Relaxed structures: CoNiSi4

In CoNiSi4, one Si atom in 16 (4-fold site) was replaced by Ga, Ge or As. All runs used one cell of 24 atoms, in which the atoms and the lattice relaxed.

Ga substituting for Si (4-fold site) in CoNiSi4 (R-3m), 1 in 16, relaxed in PBEsol (VASP):
{"group": "R3m", "cell": {"a": 7.565, "c": 18.545}, "sites": [["Co", "3a", 0, 0, 0.5032], ["Co", "9b", 0.1668, 0.3337, 0.8332], ["Ga", "3a", 0, 0, 0.3763], ["Ni", "3a", 0, 0, 0.9999], ["Ni", "9b", 0.1702, 0.3403, 0.3325], ["Si", "3a", 0, 0, 0.1268], ["Si", "3a", 0, 0, 0.6235], ["Si", "3a", 0, 0, 0.873], ["Si", "9b", 0, 0.5, 0.8732], ["Si", "9b", 0.0002, 0.5001, 0.3768], ["Si", "9b", 0.0005, 0.5002, 0.1269], ["Si", "9b", 0.1668, 0.3336, 0.9565]]}

Ge substituting for Si (4-fold site) in CoNiSi4 (R-3m), 1 in 16, relaxed in PBEsol (VASP):
{"group": "R3m", "cell": {"a": 7.567, "c": 18.554}, "sites": [["Co", "3a", 0, 0, 0.9983], ["Co", "9b", 0.0004, 0.5002, 0.0001], ["Ge", "3a", 0, 0, 0.1236], ["Ni", "3a", 0, 0, 0.4998], ["Ni", "9b", 0.0046, 0.5023, 0.5006], ["Si", "3a", 0, 0, 0.3731], ["Si", "3a", 0, 0, 0.6269], ["Si", "3a", 0, 0, 0.877], ["Si", "9b", 0, 0.5, 0.6269], ["Si", "9b", 0.0023, 0.5011, 0.3724], ["Si", "9b", 0.1667, 0.3334, 0.4564], ["Si", "9b", 0.1679, 0.3358, 0.2108]]}

As substituting for Si (4-fold site) in CoNiSi4 (R-3m), 1 in 16, relaxed in PBEsol (VASP):
{"group": "R3m", "cell": {"a": 7.583, "c": 18.605}, "sites": [["As", "3a", 0, 0, 0.8771], ["Co", "3a", 0, 0, 0.0019], ["Co", "9b", 0.1673, 0.3346, 0.333], ["Ni", "3a", 0, 0, 0.5003], ["Ni", "9b", 0.1688, 0.3377, 0.8328], ["Si", "3a", 0, 0, 0.1232], ["Si", "3a", 0, 0, 0.373], ["Si", "3a", 0, 0, 0.6267], ["Si", "9b", 0.0007, 0.5003, 0.3732], ["Si", "9b", 0.006, 0.503, 0.1214], ["Si", "9b", 0.1668, 0.3336, 0.2103], ["Si", "9b", 0.1693, 0.3385, 0.9619]]}
